BaCuSO (Pmmm)

BaCuSO was derived from BaCuO2 (P4/mmm) by replacing 50% of the O by S in an ordered pattern.

Structure relaxed by r2SCAN in our DFT code. Relaxed separately: the hybrid HSE06 (our DFT code), PBEsol (GPAW) and the hybrid HSE03+SOC (our DFT code).

Computing times, on virtual CPUs of a shared AMD EPYC server
Method | k-points | One run
r2SCAN (our DFT code) | 9×8×8 | 36 s on 1 CPU
r2SCAN (VASP) | 9×8×8 | not given
PBEsol (GPAW) | 9×8×8 | not given
r2SCAN+D3(BJ)-ATM (our DFT code) | 9×8×8 | 23 s on 1 CPU
HSE06 (our DFT code) | 7×7×7 | 44 s on 2 CPUs
HSE03+SOC (our DFT code) | 7×7×7 | 82 s on 8 CPUs
PBEsol+DMFT (w2dynamics) | 8×8×8 | not given
One run is the wall time to compute the 4-atom cell from scratch, at fixed geometry with those k-points, plus any analysis of its bands, orbitals and charges, which differs between methods. DMFT's k-points and times are for primitive cells, which can have fewer atoms, and one run covers its bands and all the iterations of its loop.

The formation energy's elemental references include the S8 molecule. The Fermi velocity is from interpolated bands, which at times puts it 10 to 20% too low. HSE06 tends to make a metal's bands too wide and its moments too large, so a GGA is often nearer to measurement. HSE03+SOC tends to make a metal's bands too wide and its moments too large, so a GGA is often nearer to measurement. HSE03 is the screened hybrid HSE with about the range that was first printed for it, which is shorter than HSE06's. The density of states is a broadened average over interpolated bands, and can be 20% or more from the value at the Fermi level itself.

The crystal is orthorhombic, Pmmm (No. 47), with a = 4.143 Å, b = 4.363 Å, c = 4.453 Å. Its sites are S 1d (1/2, 0, 1/2); O 1f (1/2, 1/2, 0); Cu 1h (1/2, 1/2, 1/2); Ba 1a (0, 0, 0).

Property | r2SCAN | HSE06 | PBEsol | HSE03+SOC
Formation energy (eV/atom) | −1.306 | −1.127 | −1.155 | n/a
Volume per atom (Å³) | 20.12 | 20.15 | 19.69 | 20.18
Density of states at E_F (states/eV per atom) | 0.36 | 0.21 | 0.41 | 0.25
Highest phonon at Γ (cm⁻¹) | n/a | 434 | n/a | n/a
Mean Fermi velocity (10⁵ m/s) | 4.7 | 7.2 | 4.4 | 6.2

It has no band gap in r2SCAN, and the states at the Fermi level are mainly S p, O p and Cu d. It has none in HSE06 or HSE03+SOC either. Dynamical mean-field theory (PBEsol+DMFT in w2dynamics; U = 9.4 eV and J = 0.98 eV on Cu d; a static U of 8 eV on O p and 3 eV on S p) describes the paramagnet at 600 K. Such results depend on U and J, and some true Mott insulators stay metals. The paramagnet is a Fermi liquid. It has a mass enhancement of 1.0 and no large unscreened d moment.

At 0 K, PBEsol finds it unstable, with imaginary vibration at the zone centre (down to 134i cm⁻¹).